Relaxed structures: CaGeTe2

In CaGeTe2, every Ca atom was replaced by Mg, Zn, Sr or Cd. Each began in the structure of CaGeTe2, and the atoms and the lattice relaxed within its symmetry.

CaGeTe2 (P4/mmm), unstable to distortion according to a learned potential, relaxed in r2SCAN (VASP):
{"group": "P4/mmm", "cell": {"a": 4.384, "c": 6.232}, "sites": [["Ca", "1a", 0, 0, 0], ["Ge", "1d", 0.5, 0.5, 0.5], ["Te", "1b", 0, 0, 0.5], ["Te", "1c", 0.5, 0.5, 0]]}

CaGeTe2 (P4/mmm), unstable to distortion according to a learned potential, relaxed in PBEsol (Quantum ESPRESSO):
{"group": "P4/mmm", "cell": {"a": 4.319, "c": 6.141}, "sites": [["Ca", "1a", 0, 0, 0], ["Ge", "1d", 0.5, 0.5, 0.5], ["Te", "1b", 0, 0, 0.5], ["Te", "1c", 0.5, 0.5, 0]]}

MgGeTe2 (P4/mmm), relaxed in PBEsol (Quantum ESPRESSO):
{"group": "P4/mmm", "cell": {"a": 4.173, "c": 5.904}, "sites": [["Ge", "1d", 0.5, 0.5, 0.5], ["Mg", "1a", 0, 0, 0], ["Te", "1b", 0, 0, 0.5], ["Te", "1c", 0.5, 0.5, 0]]}

ZnGeTe2 (P4/mmm), unstable to distortion according to a learned potential, relaxed in PBEsol (Quantum ESPRESSO):
{"group": "P4/mmm", "cell": {"a": 4.078, "c": 5.77}, "sites": [["Ge", "1d", 0.5, 0.5, 0.5], ["Te", "1b", 0, 0, 0.5], ["Te", "1c", 0.5, 0.5, 0], ["Zn", "1a", 0, 0, 0]]}

SrGeTe2 (P4/mmm), unstable to distortion according to a learned potential, relaxed in PBEsol (Quantum ESPRESSO):
{"group": "P4/mmm", "cell": {"a": 4.455, "c": 6.331}, "sites": [["Ge", "1d", 0.5, 0.5, 0.5], ["Sr", "1a", 0, 0, 0], ["Te", "1b", 0, 0, 0.5], ["Te", "1c", 0.5, 0.5, 0]]}

CdGeTe2 (P4/mmm), unstable to distortion according to a learned potential, relaxed in r2SCAN (VASP):
{"group": "P4/mmm", "cell": {"a": 4.258, "c": 6.042}, "sites": [["Cd", "1a", 0, 0, 0], ["Ge", "1d", 0.5, 0.5, 0.5], ["Te", "1b", 0, 0, 0.5], ["Te", "1c", 0.5, 0.5, 0]]}

CdGeTe2 (P4/mmm), unstable to distortion according to a learned potential, relaxed in PBEsol (Quantum ESPRESSO):
{"group": "P4/mmm", "cell": {"a": 4.2, "c": 5.968}, "sites": [["Cd", "1a", 0, 0, 0], ["Ge", "1d", 0.5, 0.5, 0.5], ["Te", "1b", 0, 0, 0.5], ["Te", "1c", 0.5, 0.5, 0]]}

SrGeTe2 (P4/mmm), held on the lattice of CaGeTe2, relaxed in r2SCAN (VASP):
{"group": "P4/mmm", "cell": {"a": 4.391, "c": 6.206}, "sites": [["Ge", "1d", 0.5, 0.5, 0.5], ["Sr", "1a", 0, 0, 0], ["Te", "1b", 0, 0, 0.5], ["Te", "1c", 0.5, 0.5, 0]]}

SrGeTe2 (P4/mmm), held on the lattice of CaGeTe2, relaxed in PBEsol (Quantum ESPRESSO):
{"group": "P4/mmm", "cell": {"a": 4.325, "c": 6.114}, "sites": [["Ge", "1d", 0.5, 0.5, 0.5], ["Sr", "1a", 0, 0, 0], ["Te", "1b", 0, 0, 0.5], ["Te", "1c", 0.5, 0.5, 0]]}
